Crystal record: Co5Ge2Si3 (C2/m)

The starting structure is that of CoSi (Pm-3m), with 2/5 of the Si replaced by Ge in one ordered arrangement.

PBEsol: plane-wave DFT, gave the structure
PET-OMat-S: machine-learned potential, relaxed for itself
r2SCAN: meta-GGA DFT, at the PBEsol geometry

Computing times, on virtual CPUs of a shared Intel Xeon (Granite Rapids) server
Method | k-points | One run
PBEsol | 8×8×7 | 43 s on 16 CPUs
r2SCAN | 8×8×7 | 2.4 min on 6 CPUs
PET-OMat-S | n/a | under 1 s on 1 CPU
One run is the wall time to compute the 10-atom cell from scratch, at fixed geometry with those k-points, plus any analysis of its bands, orbitals and charges, which differs between methods.

The density of states is a broadened average over interpolated bands, and can be 20% or more from the value at the Fermi level itself. Bulk Co5Ge2Si3 was computed with parallel spins. At its relaxed geometry under PBEsol, the lower of two antiparallel starts ends within 15 meV per magnetic atom, so the true order is left open.

Property | PBEsol | PET-OMat-S | r2SCAN
Formation energy (eV/atom) | −0.348 | −0.249 | n/a
Spin moment per atom (μB) | 0.19 | n/a | 0.30
Volume per atom (Å³) | 11.08 | 11.55 | n/a
Bulk modulus (GPa) | n/a | 158 | n/a
Density of states at E_F (states/eV per atom) | 0.56 | n/a | 0.33

It has no band gap in PBEsol, and the states at the Fermi level are mainly Co d.

At 0 K, PET-OMat-S finds no imaginary vibration in a supercell of 80 atoms.

The crystal is monoclinic (C2/m). Its primitive cell in extended XYZ format, in Å:
10
Lattice="6.3666 -1.9291 -0.1685 6.3666 1.9291 -0.1685 -1.5385 0 4.5507" pbc="T T T"
Si -0.154 0 4.127
Si 5.597 0 2.107
Si 11.349 0 0.087
Co 7.482 0 3.489
Co 0.49 0 1.848
Co 6.367 0 -0.168
Co 10.704 0 2.366
Co 3.713 0 0.724
Ge 2.765 0 3.017
Ge 8.43 0 1.197